Relaxed structures: VWCr2

One point defect at a time was put into VWCr2: V vacancy; V-on-W antisite. The perfect cell has 32 atoms. Its lattice was held, and the atoms relaxed.

A neutral V vacancy in VWCr2 (P4/mmm), 32-atom cell, relaxed in r2SCAN:
{"group": "I4/mmm", "cell": {"a": 8.365, "c": 11.856}, "sites": [["Cr", "16n", 0, 0.2483, 0.1244], ["Cr", "16n", 0, 0.2505, 0.3749], ["V", "2b", 0, 0, 0.5], ["V", "4c", 0, 0.5, 0], ["V", "4d", 0, 0.5, 0.25], ["V", "4e", 0, 0, 0.2499], ["W", "8f", 0.25, 0.25, 0.25], ["W", "8h", 0.2487, 0.2487, 0]]}

A neutral V vacancy in VWCr2 (P4/mmm), 32-atom cell, relaxed in PBEsol:
{"group": "I4/mmm", "cell": {"a": 8.318, "c": 11.791}, "sites": [["Cr", "16n", 0, 0.2492, 0.1248], ["Cr", "16n", 0, 0.2501, 0.3751], ["V", "2b", 0, 0, 0.5], ["V", "4c", 0, 0.5, 0], ["V", "4d", 0, 0.5, 0.25], ["V", "4e", 0, 0, 0.2496], ["W", "8f", 0.25, 0.25, 0.25], ["W", "8h", 0.2483, 0.2483, 0]]}

A neutral V vacancy in VWCr2 (P4/mmm), 32-atom cell, relaxed in r2SCAN+SOC:
{"group": "I4/mmm", "cell": {"a": 8.363, "c": 11.854}, "sites": [["Cr", "16n", 0, 0.2483, 0.1244], ["Cr", "16n", 0, 0.2504, 0.3749], ["V", "2b", 0, 0, 0.5], ["V", "4c", 0, 0.5, 0], ["V", "4d", 0, 0.5, 0.25], ["V", "4e", 0, 0, 0.2499], ["W", "8f", 0.25, 0.25, 0.25], ["W", "8h", 0.2487, 0.2487, 0]]}

A neutral V-on-W antisite in VWCr2 (P4/mmm), 32-atom cell, relaxed in r2SCAN:
{"group": "I4/mmm", "cell": {"a": 8.365, "c": 11.856}, "sites": [["Cr", "16n", 0, 0.2485, 0.3759], ["Cr", "16n", 0, 0.25, 0.1251], ["V", "2b", 0, 0, 0.5], ["V", "8f", 0.25, 0.25, 0.25], ["V", "8h", 0.2486, 0.2486, 0.5], ["W", "2a", 0, 0, 0], ["W", "4c", 0, 0.5, 0], ["W", "4d", 0, 0.5, 0.25], ["W", "4e", 0, 0, 0.2516]]}

A neutral V-on-W antisite in VWCr2 (P4/mmm), 32-atom cell, relaxed in PBEsol:
{"group": "I4/mmm", "cell": {"a": 8.318, "c": 11.791}, "sites": [["Cr", "16n", 0, 0.2483, 0.376], ["Cr", "16n", 0, 0.25, 0.1251], ["V", "2b", 0, 0, 0.5], ["V", "8f", 0.25, 0.25, 0.25], ["V", "8h", 0.2486, 0.2486, 0.5], ["W", "2a", 0, 0, 0], ["W", "4c", 0, 0.5, 0], ["W", "4d", 0, 0.5, 0.25], ["W", "4e", 0, 0, 0.2516]]}

A neutral V-on-W antisite in VWCr2 (P4/mmm), 32-atom cell, relaxed in r2SCAN+SOC:
{"group": "I4/mmm", "cell": {"a": 8.363, "c": 11.854}, "sites": [["Cr", "16n", 0, 0.2485, 0.3759], ["Cr", "16n", 0, 0.25, 0.1251], ["V", "2b", 0, 0, 0.5], ["V", "8f", 0.25, 0.25, 0.25], ["V", "8h", 0.2487, 0.2487, 0.5], ["W", "2a", 0, 0, 0], ["W", "4c", 0, 0.5, 0], ["W", "4d", 0, 0.5, 0.25], ["W", "4e", 0, 0, 0.2515]]}
